Ti2Nb2CN3 (Amm2)

Ti2Nb2CN3 was modelled from Ta2Nb2CN3 (Amm2; itself made from NbN by substitution) by replacing Ta by Ti.

r2SCAN: meta-GGA DFT (our DFT code), gave the structure
PBEsol: plane-wave DFT (our DFT code), relaxed for itself

Computing times, on virtual CPUs of a shared AMD EPYC server
Method | k-points | One run
r2SCAN (our DFT code) | 12×7×7 | 77 s on 1 CPU
PBEsol (our DFT code) | 12×7×7 | 58 s on 1 CPU
r2SCAN+rVV10 (VASP) | 12×7×7 | not given
HSE06 (our DFT code) | 10×6×6 | 1.8 min on 4 CPUs
HISS (our DFT code) | 10×6×6 | 93 s on 4 CPUs
One run is the wall time to compute the 8-atom cell from scratch, at fixed geometry with those k-points, plus any analysis of its bands, orbitals and charges, which differs between methods.

The formation energy's elemental references include diamond-cubic C. The resistivity is only the part that phonons cause in a perfect, ordered crystal, by the Boltzmann equation with harmonic phonons and no thermal expansion. In tests, half of 74 compounds measured 1.1 to 2 times r2SCAN's value, or 1.2 to 2.1 times PBEsol's, in part from their defects. A quarter measured more, carbides often several times as much, and a few about a third less than was computed. With a mean free path under about 3 nm a real metal's resistivity begins to saturate. That is left out, and may be why PBEsol puts titanium's and vanadium's about 25% high. Vanadium's is 60% high in r2SCAN, which makes its coupling too strong. The mean over directions is the inverse of the mean conductivity, and is near a polycrystal's value.

Formation energy (eV/atom): r2SCAN gives −1.121, PBEsol gives −1.108
Volume per atom (Å³): r2SCAN gives 10.53, PBEsol gives 10.31
Resistivity from phonons at 300 K (mean over directions), in μΩ cm: r2SCAN gives 69.2, PBEsol gives 46.8
Bulk modulus (GPa): PBEsol gives 285

It has no band gap in r2SCAN, and the states at the Fermi level are mainly Ti d and Nb d. It has none in HSE06 or HISS either.

At 0 K, r2SCAN finds no imaginary vibration in a supercell of 160 atoms.

data_Ti2Nb2CN3
_symmetry_space_group_name_H-M 'Amm2'
_symmetry_Int_Tables_number 38
_cell_length_a 2.783
_cell_length_b 5.912
_cell_length_c 10.239
_cell_angle_alpha 90
_cell_angle_beta 90
_cell_angle_gamma 90
loop_
_atom_site_label
_atom_site_fract_x
_atom_site_fract_y
_atom_site_fract_z
C1 0 0 0.6646
N1 0 0.2487 0.4186
N2 0 0 0.1645
Nb1 0.5 0 0.8302
Nb2 0.5 0 0.3301
Ti1 0.5 0.2519 0.0867